Relaxed structures: BaTiO3

In BaTiO3, every Ba atom was replaced by Mg, Ca, Sr or Pb. Each began in the structure of BaTiO3, and the atoms and the lattice relaxed within its symmetry.

CaTiO3 (R3m), unstable to distortion according to a learned potential, relaxed in PBE (VASP):
{"group": "R3m", "cell": {"a": 5.492, "c": 6.853}, "sites": [["Ca", "3a", 0, 0, 0.0325], ["O", "9b", 0.0062, 0.5031, 0.9772], ["Ti", "3a", 0, 0, 0.5071]]}

PbTiO3 (R3m), held on the lattice of BaTiO3, relaxed in PBE (VASP):
{"group": "R3m", "cell": {"a": 5.748, "c": 7.097}, "sites": [["O", "9b", 0.0003, 0.5001, 0.9705], ["Pb", "3a", 0, 0, 0.0418], ["Ti", "3a", 0, 0, 0.5177]]}
